Relaxed structures: ScBN2

In ScBN2, every N atom was replaced by P, As or Sb. Each began in the structure of ScBN2, and the atoms and the lattice relaxed within its symmetry.

ScBN2 (Amm2), unstable to distortion according to a learned potential, relaxed in PBEsol (VASP):
{"group": "Amm2", "cell": {"a": 13.686, "b": 4.959, "c": 4.553}, "sites": [["B", "2a", 0, 0, 0.4894], ["B", "2b", 0.5, 0, 0.509], ["B", "4c", 0.0934, 0, 0.9978], ["N", "2a", 0, 0, 0.8175], ["N", "2b", 0.5, 0, 0.8182], ["N", "4c", 0.0867, 0, 0.3134], ["N", "4c", 0.2049, 0, 0.913], ["N", "4c", 0.3872, 0, 0.4099], ["Sc", "4c", 0.2228, 0, 0.4397], ["Sc", "4c", 0.3675, 0, 0.9424]]}
